Relaxed structures: CdZn3S4

In CdZn3S4, one S atom in 16 (site 3 of 4) was replaced by P, As or Br. All runs used one cell of 32 atoms, in which the atoms and the lattice relaxed.

P substituting for S (site 3 of 4) in CdZn3S4 (P3m1), 1 in 16, spin-polarized, relaxed in PBE (VASP):
{"group": "P3m1", "cell": {"a": 7.82, "c": 13.032}, "sites": [["Cd", "1b", "1/3", "2/3", 0.7528], ["Cd", "3d", 0.3262, 0.1631, 0.7568], ["P", "1a", 0, 0, 0.6676], ["S", "1a", 0, 0, 0.1915], ["S", "1b", "1/3", "2/3", 0.9498], ["S", "1c", "2/3", "1/3", 0.4318], ["S", "3d", 0.1673, 0.3347, 0.4306], ["S", "3d", 0.3342, 0.1671, 0.9524], ["S", "3d", 0.5, 0.0001, 0.1909], ["S", "3d", 0.5014, 0.0029, 0.6713], ["Zn", "1a", 0, 0, 0.0107], ["Zn", "1a", 0, 0, 0.4897], ["Zn", "1c", "2/3", "1/3", 0.2502], ["Zn", "3d", 0.0006, 0.5003, 0.4898], ["Zn", "3d", 0.0007, 0.5004, 0.0104], ["Zn", "3d", 0.1671, 0.3342, 0.2498]]}

As substituting for S (site 3 of 4) in CdZn3S4 (P3m1), 1 in 16, spin-polarized, relaxed in PBE (VASP):
{"group": "P3m1", "cell": {"a": 7.83, "c": 13.089}, "sites": [["As", "1a", 0, 0, 0.6655], ["Cd", "1b", "1/3", "2/3", 0.7527], ["Cd", "3d", 0.3332, 0.1666, 0.7597], ["S", "1a", 0, 0, 0.1916], ["S", "1b", "1/3", "2/3", 0.9497], ["S", "1c", "2/3", "1/3", 0.4315], ["S", "3d", 0.1684, 0.3367, 0.4291], ["S", "3d", 0.3348, 0.1674, 0.9541], ["S", "3d", 0.5001, 0.0003, 0.1909], ["S", "3d", 0.5012, 0.0025, 0.671], ["Zn", "1a", 0, 0, 0.0111], ["Zn", "1a", 0, 0, 0.4816], ["Zn", "1c", "2/3", "1/3", 0.2503], ["Zn", "3d", 0.0014, 0.5007, 0.0112], ["Zn", "3d", 0.1675, 0.335, 0.2492], ["Zn", "3d", 0.5001, 0.0001, 0.49]]}

Br substituting for S (site 3 of 4) in CdZn3S4 (P3m1), 1 in 16, relaxed in PBE (VASP):
{"group": "P3m1", "cell": {"a": 7.873, "c": 13.192}, "sites": [["Br", "1a", 0, 0, 0.6663], ["Cd", "1b", "1/3", "2/3", 0.7591], ["Cd", "3d", 0.3639, 0.182, 0.763], ["S", "1a", 0, 0, 0.1928], ["S", "1b", "1/3", "2/3", 0.9534], ["S", "1c", "2/3", "1/3", 0.4306], ["S", "3d", 0.0045, 0.5022, 0.6687], ["S", "3d", 0.1688, 0.3375, 0.4294], ["S", "3d", 0.3333, 0.1666, 0.9552], ["S", "3d", 0.5003, 0.0005, 0.1918], ["Zn", "1a", 0, 0, 0.0125], ["Zn", "1a", 0, 0, 0.4616], ["Zn", "1c", "2/3", "1/3", 0.2498], ["Zn", "3d", 0.0011, 0.5005, 0.0125], ["Zn", "3d", 0.1678, 0.3356, 0.2485], ["Zn", "3d", 0.5016, 0.0031, 0.4889]]}
